Crystal record: Sc2YAlO6 (P-6m2)

Sc2YAlO6 was derived from Sc2GaAlO6 (P-6m2; itself made from InGaO3 by substitution) by replacing Ga by Y.

Method
Structure relaxed by PBEsol in the program Quantum ESPRESSO. Also run on that structure: the hybrid PBE0 (VASP) and rSCAN (VASP). Relaxed separately: the machine-learned potential SevenNet-l3i5.

Computing times, on virtual CPUs of a shared server
Method | k-points | One run
PBEsol (Quantum ESPRESSO) | 9×9×2 | 4.1 min on 2 CPUs
rSCAN (VASP) | 9×9×2 | not given
PBE0 (VASP) | 5×5×1 | not given
SevenNet-l3i5 | n/a | under 1 s on 1 CPU
One run is the wall time to compute the 10-atom cell from scratch, at fixed geometry with those k-points, plus any analysis of its bands, orbitals and charges, which differs between methods.

A machine-learned potential finds that this structure, once disturbed, distorts and gains at least 121 meV per atom. The PBE0 k-mesh misses a band edge, which was reached by a step of 0.46 eV along the PBEsol bands.

Structure
Hexagonal, P-6m2 (No. 187), with a = 3.453 Å, c = 11.729 Å
O 2h (1/3, 2/3, 0.1528), 2i (2/3, 1/3, 0.3072), 1a (0, 0, 0), 1b (0, 0, 1/2)
Al 1c (1/3, 2/3, 0)
Sc 2g (0, 0, 0.2262)
Y 1f (2/3, 1/3, 1/2)

Y has 5 O at 1.99 to 2.26 Å; Sc has 7 O at 2.17 to 2.65 Å; Al has 5 O at 1.79 to 1.99 Å.

Properties
Band gap (eV): PBEsol gives 3.47, PBE0 gives 5.89, rSCAN gives 4.00
Formation energy (eV/atom): PBEsol gives −3.289, SevenNet-l3i5 gives −3.200
Volume per atom (Å³): PBEsol gives 12.11, SevenNet-l3i5 gives 12.59
Bulk modulus (GPa): SevenNet-l3i5 gives 161
Harmonic-mean electron mass (m_e): PBEsol gives 0.619

In PBEsol the gap is direct; the valence edge is mainly O p; the conduction edge is mainly Y d.

Stability
At 0 K, SevenNet-l3i5 finds it unstable, with imaginary vibration at the zone centre (down to 134i cm⁻¹).